Relaxed structures: Zr3TiS8

One point defect at a time was put into a sheet of Zr3TiS8: S vacancy (next to 3 Zr); S vacancy (next to 1 Ti and 2 Zr); Zr vacancy. The perfect cell has 36 atoms. Its lattice was held, and the atoms relaxed.

A neutral S vacancy (next to 3 Zr) in a sheet of Zr3TiS8, 36-atom cell, spin-polarized, relaxed in r2SCAN:
35
Lattice="0 -12.5791 0 10.8938 6.2895 0 0 0 15.9538" pbc="T T F"
S 0 -10.483 6.377
S 3.631 -4.193 6.377
S 1.697 -7.269 6.499
S 7.263 -4.33 6.499
S 1.935 -0.98 6.499
S 5.496 -7.419 6.602
S 5.493 -0.965 6.602
S 9.032 -0.965 6.602
S 3.726 2.095 6.602
S 10.799 2.095 6.602
S 9.029 5.16 6.602
Zr 0.05 -12.526 7.894
Zr 1.745 -9.417 7.894
Zr 3.581 -6.236 7.894
Zr 5.426 -3.215 7.894
Zr 9.099 -3.215 7.894
Zr 1.887 -3.128 7.894
Ti 7.263 -6.304 7.952
Ti 3.644 0.007 7.952
Ti 10.881 0.007 7.952
Zr 5.214 -9.3 8.246
Zr 7.263 -0.269 8.246
Zr 9.311 3.279 8.246
S 1.76 -5.263 9.342
S 5.493 -5.279 9.342
S 9.032 -5.279 9.342
S 3.64 -2.038 9.342
S 10.885 -2.038 9.342
S 1.871 1.027 9.342
S 7.263 -8.369 9.395
S 5.432 1.04 9.395
S 9.093 1.04 9.395
S 3.479 -8.298 9.537
S 7.263 -2.272 9.537
S 0.152 -2.009 9.537

A neutral S vacancy (next to 3 Zr) in a sheet of Zr3TiS8, 36-atom cell, spin-polarized, relaxed in PBEsol (doubtful):
35
Lattice="0 -12.3711 0 10.7137 6.1856 0 0 0 15.9538" pbc="T T F"
S 0 -10.309 6.358
S 3.571 -4.124 6.358
S 1.651 -7.139 6.478
S 7.142 -4.279 6.478
S 1.92 -0.953 6.478
S 5.415 -7.297 6.59
S 5.397 -0.94 6.59
S 8.887 -0.94 6.59
S 3.67 2.052 6.59
S 10.615 2.052 6.59
S 8.87 5.074 6.59
Zr 0.061 -12.321 7.885
Zr 1.712 -9.25 7.885
Zr 3.51 -6.136 7.885
Zr 5.344 -3.171 7.885
Zr 8.941 -3.171 7.885
Zr 1.859 -3.065 7.885
Ti 7.142 -6.211 7.967
Ti 3.593 0.013 7.967
Ti 10.692 0.013 7.967
Zr 5.137 -9.151 8.238
Zr 7.142 -0.254 8.238
Zr 9.148 3.22 8.238
S 7.142 -8.215 9.43
S 1.728 -5.175 9.359
S 5.403 -5.194 9.359
S 8.882 -5.194 9.359
S 3.582 -2.002 9.359
S 10.703 -2.002 9.359
S 1.843 1.011 9.359
S 5.329 1.015 9.43
S 8.956 1.015 9.43
S 3.416 -8.158 9.535
S 7.142 -2.241 9.535
S 0.155 -1.972 9.535

A neutral S vacancy (next to 1 Ti and 2 Zr) in a sheet of Zr3TiS8, 36-atom cell, spin-polarized, relaxed in r2SCAN:
35
Lattice="0 -12.5791 0 10.8938 6.2895 0 0 0 15.9538" pbc="T T F"
S 9.063 -7.126 6.432
S 5.256 -1.141 6.432
S 1.919 -7.397 6.477
S 5.505 -7.301 6.534
S 3.628 2.028 6.534
S 7.304 2.072 6.463
S 3.62 -4.194 6.588
S 7.249 -4.214 6.629
S 10.889 -4.183 6.588
S 1.827 -1.026 6.629
S 9.188 -0.92 6.682
S 10.837 1.937 6.682
Zr 6.989 -0.127 7.674
Zr 9.051 3.446 7.674
Ti 0.346 -6.489 7.786
Zr 5.474 3.129 7.925
Zr 1.905 -9.543 8.043
Zr 3.77 -6.313 8.043
Ti 7.2 -6.192 7.986
Ti 3.515 0.005 7.986
Zr 10.864 -6.208 8.106
Zr 1.783 -3.168 8.058
Zr 5.362 -3.16 8.106
Zr 9.082 -3.105 8.058
S 5.452 0.973 9.309
S 7.33 4.227 9.309
S 0.069 -8.239 9.38
S 1.723 -5.374 9.38
S 7.228 -1.945 9.407
S 10.745 4.147 9.407
S 3.711 -8.432 9.47
S 5.518 -5.254 9.51
S 9.008 -5.195 9.482
S 3.557 -2.059 9.482
S 1.862 0.993 9.51

A neutral S vacancy (next to 1 Ti and 2 Zr) in a sheet of Zr3TiS8, 36-atom cell, spin-polarized, relaxed in PBEsol (doubtful):
35
Lattice="0 -12.3711 0 10.7137 6.1856 0 0 0 15.9538" pbc="T T F"
S 8.883 -6.986 6.426
S 5.135 -1.108 6.426
S 0.009 -10.291 6.549
S 1.886 -7.275 6.464
S 3.56 -4.141 6.549
S 7.17 2.046 6.478
S 5.432 -7.17 6.56
S 7.139 -4.166 6.585
S 1.82 -1.007 6.585
S 3.568 1.974 6.56
S 9.023 -0.888 6.654
S 10.638 1.908 6.654
Zr 6.857 -0.128 7.71
Zr 8.897 3.404 7.71
Ti 0.319 -6.37 7.786
Ti 7.125 -6.076 8
Zr 1.74 -3.125 8.024
Zr 8.933 -3.037 8.024
Ti 3.467 -0.039 8
Zr 5.392 3.073 7.983
Zr 0.014 -12.287 8.062
Zr 1.866 -9.357 8.051
Zr 3.68 -6.216 8.051
Zr 5.291 -3.147 8.062
S 7.216 -8.186 9.356
S 0.055 -8.097 9.391
S 1.683 -5.277 9.391
S 7.101 -1.944 9.419
S 5.34 0.936 9.356
S 10.591 4.101 9.419
S 3.638 -8.286 9.516
S 5.448 -5.192 9.518
S 8.848 -5.126 9.462
S 3.506 -2.006 9.462
S 1.863 0.971 9.518

A neutral Zr vacancy in a sheet of Zr3TiS8, 36-atom cell, relaxed in r2SCAN:
35
Lattice="0 -12.5791 0 10.8938 6.2895 0 0 0 15.9538" pbc="T T F"
S 0 -10.255 5.969
S 1.717 -7.123 6.423
S 7.082 -4.341 6.429
S 9.177 -0.834 6.423
S 3.812 1.949 6.429
S 5.465 -7.314 6.521
S 5.429 -1.025 6.521
S 3.442 -4.079 6.713
S 7.452 2.211 6.713
S 0 -4.042 6.879
S 9.194 -6.963 7.179
S 1.7 -0.673 7.179
Zr 1.763 -9.473 7.448
Zr 9.13 -3.184 7.448
Ti 0 -6.29 7.977
Zr 3.533 -6.29 7.977
Ti 7.009 -6.29 7.977
Zr 5.447 -3.145 7.977
Ti 3.885 0 7.977
Zr 7.361 0 7.977
Zr 5.447 3.145 7.977
Zr 1.763 -3.106 8.506
Zr 9.13 3.184 8.506
S 9.194 -5.616 8.775
S 1.7 0.673 8.775
S 0 -8.537 9.075
S 3.442 -8.5 9.241
S 7.452 -2.211 9.241
S 5.465 -5.265 9.433
S 5.429 1.025 9.433
S 7.082 -8.238 9.525
S 1.717 -5.456 9.531
S 3.812 -1.949 9.525
S 9.177 0.834 9.531
S 0 -2.325 9.985

A neutral Zr vacancy in a sheet of Zr3TiS8, 36-atom cell, relaxed in PBEsol:
35
Lattice="0 -12.3711 0 10.7137 6.1856 0 0 0 15.9538" pbc="T T F"
S 0 -10.113 5.969
S 1.681 -6.996 6.41
S 6.954 -4.282 6.416
S 9.032 -0.811 6.41
S 3.76 1.904 6.416
S 5.37 -7.193 6.51
S 5.344 -1.008 6.51
S 3.37 -4.004 6.7
S 7.343 2.182 6.7
S 0 -3.968 6.872
S 9.067 -6.854 7.175
S 1.647 -0.668 7.175
Zr 1.743 -9.316 7.448
Zr 8.97 -3.131 7.448
Ti 0 -6.186 7.977
Zr 3.47 -6.186 7.977
Ti 6.892 -6.186 7.977
Zr 5.357 -3.093 7.977
Ti 3.821 0 7.977
Zr 7.244 0 7.977
Zr 5.357 3.093 7.977
Zr 1.743 -3.055 8.506
Zr 8.97 3.131 8.506
S 9.067 -5.517 8.778
S 1.647 0.668 8.778
S 0 -8.403 9.082
S 3.37 -8.367 9.254
S 7.343 -2.182 9.254
S 5.37 -5.178 9.444
S 5.344 1.008 9.444
S 6.954 -8.089 9.537
S 1.681 -5.375 9.544
S 3.76 -1.904 9.537
S 9.032 0.811 9.544
S 0 -2.259 9.985
